Mg2ZrSiO6 (R3)

This crystal was built from Mg2GeSiO6 (R3; itself made from MgGeO3 by substitution) by replacing Ge by Ti, then replacing Ti by Zr.

How was it computed?
Our DFT code relaxed the cell in PBE, with our DFT code's soft PAW datasets, plane waves to 420 eV, Gaussian smearing of 0.02 eV. That geometry also served for the hybrid HSE06 (VASP). A copy was also relaxed with the machine-learned potential MACE-MPA-0.

Computing times, on virtual CPUs of a shared Intel Xeon (Granite Rapids) server
Method | k-points | One run
PBE (our DFT code) | 6×6×6 | 47 s on 1 CPU
HSE06 (VASP) | 3×3×3 | not given
MACE-MPA-0 | n/a | under 1 s on 1 CPU
One run is the wall time to compute the 10-atom cell from scratch, at fixed geometry with those k-points, plus any analysis of its bands, orbitals and charges, which differs between methods.

Where are the atoms?
data_Mg2ZrSiO6
_symmetry_space_group_name_H-M 'R3'
_symmetry_Int_Tables_number 146
_cell_length_a 5.114
_cell_length_b 5.114
_cell_length_c 13.584
_cell_angle_alpha 90
_cell_angle_beta 90
_cell_angle_gamma 120
loop_
_atom_site_label
_atom_site_fract_x
_atom_site_fract_y
_atom_site_fract_z
O1 0.3221 0.0449 0.0856
O2 0.2688 0.2913 0.2406
Mg1 0 0 0.3624
Mg2 0 0 0.6458
Si1 0 0 0.1512
Zr1 0 0 0.862

Mg has 6 O at 2.03 to 2.19 Å; Zr has 6 O at 2.03 to 2.21 Å; Si has 6 O at 1.78 to 1.88 Å.

What does the calculation predict?
Property | PBE | HSE06 | MACE-MPA-0
Band gap (eV) | 4.66 | 6.38 | n/a
Formation energy (eV/atom) | −2.835 | n/a | −2.982
Volume per atom (Å³) | 10.26 | n/a | 10.32
Bulk modulus (GPa) | 150 | n/a | 141
Harmonic-mean electron mass (m_e) | 0.950 | n/a | n/a
Shear modulus (GPa) | 87 | n/a | 87

In PBE the gap is nearly direct; the valence edge is mainly O p.

What is known of its stability?
At 0 K, PBE finds no imaginary vibration at the zone centre.